Relaxed structures: Co3Ga2Ge

In Co3Ga2Ge, one Ge atom in 4 was replaced by Al, Si or As. All runs used one cell of 24 atoms, in which the atoms and the lattice relaxed.

Al substituting for Ge in Co3Ga2Ge (Cmmm), 1 in 4, spin-polarized, relaxed in PBEsol:
{"group": "C2/m", "cell": {"a": 6.961, "b": 12.091, "c": 6.96, "beta": 109.27}, "sites": [["Al", "2a", 0, 0, 0], ["Co", "4i", 0.118, 0.5, 0.8727], ["Co", "4i", 0.1269, 0, 0.3823], ["Co", "8j", 0.1252, 0.34, 0.3752], ["Co", "8j", 0.1275, 0.1646, 0.8721], ["Ga", "4g", 0, 0.3297, 0], ["Ga", "4h", 0, 0.1724, 0.5], ["Ga", "8j", 0.2452, 0.1666, 0.2466], ["Ge", "2d", 0, 0.5, 0.5], ["Ge", "4i", 0.2441, 0, 0.7555]]}

Al substituting for Ge in Co3Ga2Ge (Cmmm), 1 in 4, spin-polarized, relaxed in HSE06 (doubtful):
{"group": "C2/m", "cell": {"a": 7.021, "b": 12.188, "c": 7.021, "beta": 109.37}, "sites": [["Al", "2a", 0, 0, 0], ["Co", "4i", 0.119, 0.5, 0.873], ["Co", "4i", 0.1267, 0, 0.3815], ["Co", "8j", 0.1252, 0.3402, 0.3749], ["Co", "8j", 0.1272, 0.1643, 0.8728], ["Ga", "4g", 0, 0.3296, 0], ["Ga", "4h", 0, 0.1722, 0.5], ["Ga", "8j", 0.2452, 0.1667, 0.2468], ["Ge", "2d", 0, 0.5, 0.5], ["Ge", "4i", 0.2436, 0, 0.7551]]}

Si substituting for Ge in Co3Ga2Ge (Cmmm), 1 in 4, spin-polarized, relaxed in PBEsol:
{"group": "C2/m", "cell": {"a": 6.942, "b": 12.095, "c": 6.944, "beta": 109.17}, "sites": [["Co", "4i", 0.1235, 0, 0.3695], ["Co", "4i", 0.1303, 0.5, 0.8768], ["Co", "8j", 0.1226, 0.1578, 0.8773], ["Co", "8j", 0.1257, 0.3406, 0.3744], ["Ga", "4g", 0, 0.3295, 0], ["Ga", "4h", 0, 0.1706, 0.5], ["Ga", "8j", 0.2499, 0.1705, 0.2493], ["Ge", "2d", 0, 0.5, 0.5], ["Ge", "4i", 0.2487, 0, 0.7508], ["Si", "2a", 0, 0, 0]]}

Si substituting for Ge in Co3Ga2Ge (Cmmm), 1 in 4, spin-polarized, relaxed in HSE06 (doubtful):
{"group": "C2/m", "cell": {"a": 7.002, "b": 12.146, "c": 7.005, "beta": 109.28}, "sites": [["Co", "4i", 0.1235, 0.5, 0.869], ["Co", "4i", 0.1309, 0, 0.3769], ["Co", "8j", 0.1224, 0.3416, 0.3767], ["Co", "8j", 0.1256, 0.1604, 0.8751], ["Ga", "4g", 0, 0.3296, 0], ["Ga", "4h", 0, 0.1703, 0.5], ["Ga", "8j", 0.2497, 0.3298, 0.7487], ["Ge", "2a", 0, 0, 0], ["Ge", "4i", 0.2488, 0.5, 0.2514], ["Si", "2d", 0, 0.5, 0.5]]}

As substituting for Ge in Co3Ga2Ge (Cmmm), 1 in 4, spin-polarized, relaxed in PBEsol:
{"group": "C2/m", "cell": {"a": 6.991, "b": 12.142, "c": 6.994, "beta": 109.5}, "sites": [["As", "2a", 0, 0, 0], ["Co", "4i", 0.1246, 0, 0.3717], ["Co", "4i", 0.1285, 0.5, 0.8754], ["Co", "8j", 0.1234, 0.1582, 0.8761], ["Co", "8j", 0.1251, 0.3396, 0.3753], ["Ga", "4g", 0, 0.3296, 0], ["Ga", "4h", 0, 0.1694, 0.5], ["Ga", "8j", 0.2475, 0.3273, 0.7485], ["Ge", "2d", 0, 0.5, 0.5], ["Ge", "4i", 0.247, 0.5, 0.2523]]}

As substituting for Ge in Co3Ga2Ge (Cmmm), 1 in 4, spin-polarized, relaxed in HSE06 (doubtful):
{"group": "C2/m", "cell": {"a": 7.042, "b": 12.201, "c": 7.035, "beta": 109.38}, "sites": [["As", "2d", 0, 0.5, 0.5], ["Co", "4i", 0.1247, 0.5, 0.8704], ["Co", "4i", 0.1291, 0, 0.3759], ["Co", "8j", 0.1227, 0.3423, 0.3769], ["Co", "8j", 0.1252, 0.1611, 0.8752], ["Ga", "4g", 0, 0.3307, 0], ["Ga", "4h", 0, 0.1705, 0.5], ["Ga", "8j", 0.2462, 0.1733, 0.2478], ["Ge", "2a", 0, 0, 0], ["Ge", "4i", 0.246, 0, 0.7529]]}
